Computed properties of NbReB (Fmmm)

The starting structure is that of W2B (I4/mcm), with W replaced by equal parts of Nb and Re in one ordered arrangement.

Quantum ESPRESSO relaxed the cell in PBE, with SPMS 1.0 norm-conserving PBE pseudopotentials, cutoffs of 60 Ry for the orbitals and 240 Ry for the density, and Gaussian smearing of 0.1 eV. A copy was also relaxed with the machine-learned potential SevenNet-l3i5 and PBEsol (GPAW).

Computing times, on virtual CPUs of a shared server
Method | k-points | One run
PBE (Quantum ESPRESSO) | 11×11×11 | not given
PBEsol (GPAW) | 11×11×11 | 2.1 min on 6 CPUs
r2SCAN (GPAW) | 11×11×11 | 7.2 min on 8 CPUs
SevenNet-l3i5 | n/a | under 1 s on 1 CPU
One run is the wall time to compute the 6-atom cell from scratch, at fixed geometry with those k-points, plus any analysis of its bands, orbitals and charges, which differs between methods.

A machine-learned potential finds that this structure, once disturbed, distorts and gains at least 6 meV per atom. The density of states is a broadened average over interpolated bands, and can be 20% or more from the value at the Fermi level itself. The k-mesh alone can make changes of about 3% in the density of states, so its trend here is hardly resolved.

Formation energy (eV/atom): PBE gives −0.378, SevenNet-l3i5 gives −0.433, PBEsol gives −0.426
Volume per atom (Å³): PBE gives 12.57, SevenNet-l3i5 gives 12.68, PBEsol gives 12.23
Bulk modulus (GPa): SevenNet-l3i5 gives 315
Density of states at E_F (states/eV per atom): PBE gives 0.67, PBEsol gives 0.66

It has no band gap in PBE, and the states at the Fermi level are mainly Re d and Nb d.

At 0 K, SevenNet-l3i5 finds no imaginary vibration in a supercell of 48 atoms.

The crystal is orthorhombic (Fmmm). Its primitive cell in extended XYZ format, in Å:
6
Lattice="4.0041 0 3.8858 4.0041 2.4227 0 0 2.4227 3.8858" pbc="T T T"
B 2.002 1.211 1.943
B 6.006 3.634 5.829
Nb 4.004 2.423 2.563
Nb 4.004 2.423 5.209
Re 1.378 2.423 3.886
Re 6.63 2.423 3.886